Relaxed structures: Rb3PtO2

Films of Rb3PtO2 with (100) faces were cut to different thicknesses. Each has the bulk's composition, and bare surfaces. Indices refer to the conventional cell of the ordered crystal (P42/mnm). The in-plane lattice was held at the bulk's, and all atoms relaxed.

The (100) surface of Rb3PtO2 (P42/mnm), 6.5 Å film, relaxed in PBE (VASP):
12
Lattice="6.5009 0 0 0 7.5078 0 0 0 18.995" pbc="T T F"
O 5.109 0 7.053
Rb 6.328 3.754 7.34
Rb 3.229 1.703 8.041
Rb 3.229 5.805 8.041
Pt 0.076 0 8.263
O 4.782 3.754 9.376
O 1.531 0 9.619
Pt 3.327 3.754 10.731
Rb 6.479 2.051 10.954
Rb 6.479 5.456 10.954
Rb 3.077 0 11.655
O 1.859 3.754 11.941

The (100) surface of Rb3PtO2 (P42/mnm), 9.7 Å film, relaxed in PBE (VASP):
18
Lattice="6.5009 0 0 0 7.5078 0 0 0 22.2406" pbc="T T F"
O 4.637 0 7.088
Rb 5.974 3.754 7.529
Rb 2.872 1.794 7.972
Rb 2.872 5.714 7.972
Pt 6.203 0 8.163
O 1.266 0 9.335
O 4.396 3.754 9.516
Rb 3.25 0 11.12
Rb 0 1.952 11.12
Pt 3.25 3.754 11.12
Rb 0 5.556 11.12
O 2.105 3.754 12.724
O 5.235 0 12.905
Pt 0.298 0 14.078
Rb 3.628 1.794 14.269
Rb 3.628 5.714 14.269
Rb 0.527 3.754 14.711
O 1.864 0 15.153

The (100) surface of Rb3PtO2 (P42/mnm), 13.0 Å film, relaxed in PBE (VASP):
24
Lattice="6.5009 0 0 0 7.5078 0 0 0 25.4863" pbc="T T F"
O 4.818 0 7.161
Rb 6.225 3.754 7.588
Rb 3.019 1.802 7.894
Rb 3.019 5.705 7.894
Pt 6.4 0 8.221
O 1.482 0 9.372
O 4.548 3.754 9.447
Rb 3.672 0 10.914
Pt 3.323 3.754 10.971
Rb 0.201 1.914 11.197
Rb 0.201 5.594 11.197
O 2.099 3.754 12.491
O 5.35 0 12.995
Rb 3.451 1.84 14.289
Rb 3.451 5.667 14.289
Pt 0.072 0 14.516
Rb 0.421 3.754 14.573
O 1.297 0 16.039
O 4.733 3.754 16.114
Pt 3.149 3.754 17.266
Rb 6.269 1.952 17.592
Rb 6.269 5.556 17.592
Rb 2.974 0 17.898
O 1.568 3.754 18.326
